TiAsF (I41md)

TiAsF was derived from TiNF (I41md) by replacing N by As.

Method
We optimised the atoms and lattice with plane-wave PBEsol in VASP, keeping the symmetry. We then ran G0W0@PBE (VASP) on the result. For comparison we relaxed it with the machine-learned potential PET-MAD-S 1.6 and SCAN (VASP).

Computing times, on virtual CPUs of a shared server
Method | k-points | One run
PBEsol (VASP) | 6×6×6 | 58 s on 1 CPU
SCAN (VASP) | 6×6×6 | 3.3 min on 1 CPU
r2SCANh (VASP) | 4×4×4 | 4 min on 8 CPUs
G0W0@PBE (VASP) | 3×3×3 | 7.1 min on 16 CPUs
PET-MAD-S 1.6 | n/a | under 1 s on 1 CPU
One run is the wall time to compute the 6-atom cell from scratch, at fixed geometry with those k-points, plus any analysis of its bands, orbitals and charges, which differs between methods.

The cell's proportions changed by 62% as it relaxed. A machine-learned potential finds that this structure, once disturbed, distorts and gains at least 180 meV per atom. The G0W0@PBE k-mesh misses a band edge, which was reached by a step of 0.10 eV along the PBEsol bands.

Structure
The crystal is tetragonal (I41md). Its primitive cell in POSCAR format:
TiAsF
1.0
-3.871 0 0
0 3.871 0
-1.9355 -1.9355 -8.0725
As F Ti
2 2 2
Direct
0.1901 0.8099 0.6198
0.4401 0.0599 0.1198
0.8382 0.6618 0.3236
0.5882 0.4118 0.8236
0.5967 0.9033 0.8066
0.3467 0.6533 0.3066

Ti has 3 As at 2.45 to 2.53 and 2 F at 1.94 Å.

Stability
At 0 K, PBEsol finds it unstable against strain.

Properties
Property | PBEsol | G0W0@PBE | PET-MAD-S 1.6 | SCAN
Band gap (eV) | 0.16 | 0.63 | n/a | 0.25
Formation energy (eV/atom) | −1.473 | n/a | −1.671 | −1.685
Volume per atom (Å³) | 20.16 | n/a | 20.54 | 20.44
Highest TO phonon at Γ (cm⁻¹) | 489 | n/a | 436 | n/a